Relaxed structures: TaNb2P3

A uniaxial stress strained TaNb2P3 along [010]. Positive strain is tensile. Indices refer to the conventional cell of the ordered crystal (Cm). On the tetragonal axes of the simpler crystal in which Nb and Ta aren't told apart, [010] is of the type <100>. The atoms and the rest of the lattice relaxed, so that the only stress is the imposed one.

TaNb2P3 (Cm), relaxed in PBEsol (VASP):
{"group": "Cm", "cell": {"a": 11.773, "b": 3.316, "c": 9.941, "beta": 106.34}, "sites": [["Nb", "2a", 0.2499, 0, 0.9164], ["Nb", "2a", 0.2501, 0, 0.5835], ["Nb", "2a", 0.2503, 0, 0.2501], ["Nb", "2a", 0.4998, 0, 0.8333], ["P", "2a", 0.0824, 0, 0.6941], ["P", "2a", 0.0825, 0, 0.0276], ["P", "2a", 0.0829, 0, 0.3609], ["P", "2a", 0.3323, 0.5, 0.7774], ["P", "2a", 0.3327, 0.5, 0.1107], ["P", "2a", 0.3328, 0.5, 0.4444], ["Ta", "2a", 0.0001, 0.5, 0.167], ["Ta", "2a", 0.0001, 0.5, 0.4998]]}

TaNb2P3 (Cm), -1.5% uniaxial strain along [010], relaxed in PBEsol (VASP):
{"group": "Cm", "cell": {"a": 11.823, "b": 3.266, "c": 9.994, "beta": 106.36}, "sites": [["Nb", "2a", 0.2494, 0, 0.9163], ["Nb", "2a", 0.2496, 0, 0.5834], ["Nb", "2a", 0.2498, 0, 0.25], ["Nb", "2a", 0.4998, 0, 0.8334], ["P", "2a", 0.0829, 0, 0.6943], ["P", "2a", 0.0831, 0, 0.0277], ["P", "2a", 0.0835, 0, 0.361], ["P", "2a", 0.3321, 0.5, 0.7774], ["P", "2a", 0.3325, 0.5, 0.1107], ["P", "2a", 0.3326, 0.5, 0.4443], ["Ta", "2a", 0.0002, 0.5, 0.167], ["Ta", "2a", 0.0002, 0.5, 0.4998]]}

TaNb2P3 (Cm), -3% uniaxial strain along [010], relaxed in PBEsol (VASP):
{"group": "Cm", "cell": {"a": 11.883, "b": 3.216, "c": 10.052, "beta": 106.39}, "sites": [["Nb", "2a", 0.2489, 0, 0.9161], ["Nb", "2a", 0.2491, 0, 0.5832], ["Nb", "2a", 0.2492, 0, 0.2498], ["Nb", "2a", 0.5, 0, 0.8334], ["P", "2a", 0.0835, 0, 0.6946], ["P", "2a", 0.0837, 0, 0.0279], ["P", "2a", 0.084, 0, 0.3612], ["P", "2a", 0.332, 0.5, 0.7774], ["P", "2a", 0.3323, 0.5, 0.1107], ["P", "2a", 0.3325, 0.5, 0.4443], ["Ta", "2a", 0.0003, 0.5, 0.1669], ["Ta", "2a", 0.0003, 0.5, 0.4997]]}

TaNb2P3 (Cm), -4.5% uniaxial strain along [010], relaxed in PBEsol (VASP):
{"group": "Cm", "cell": {"a": 11.944, "b": 3.167, "c": 10.109, "beta": 106.4}, "sites": [["Nb", "2a", 0.0002, 0.5, 0.8334], ["Nb", "2a", 0.2482, 0, 0.9159], ["Nb", "2a", 0.2484, 0, 0.5829], ["Nb", "2a", 0.2485, 0, 0.2496], ["P", "2a", 0.0841, 0, 0.6948], ["P", "2a", 0.0843, 0, 0.0281], ["P", "2a", 0.0846, 0, 0.3614], ["P", "2a", 0.332, 0.5, 0.7773], ["P", "2a", 0.3322, 0.5, 0.1107], ["P", "2a", 0.3323, 0.5, 0.4442], ["Ta", "2a", 0.0005, 0.5, 0.167], ["Ta", "2a", 0.0005, 0.5, 0.4999]]}

TaNb2P3 (Cm), -4.5% uniaxial strain along [010], other dimensions held, relaxed in PBEsol (VASP):
{"group": "Cm", "cell": {"a": 11.773, "b": 3.167, "c": 9.941, "beta": 106.34}, "sites": [["Nb", "2a", 0.2488, 0, 0.9161], ["Nb", "2a", 0.2489, 0, 0.5831], ["Nb", "2a", 0.249, 0, 0.2497], ["Nb", "2a", 0.5, 0, 0.8334], ["P", "2a", 0.0839, 0, 0.6948], ["P", "2a", 0.084, 0, 0.0279], ["P", "2a", 0.0844, 0, 0.3614], ["P", "2a", 0.3321, 0.5, 0.7774], ["P", "2a", 0.3322, 0.5, 0.1106], ["P", "2a", 0.3323, 0.5, 0.4442], ["Ta", "2a", 0.0002, 0.5, 0.1669], ["Ta", "2a", 0.0003, 0.5, 0.4998]]}
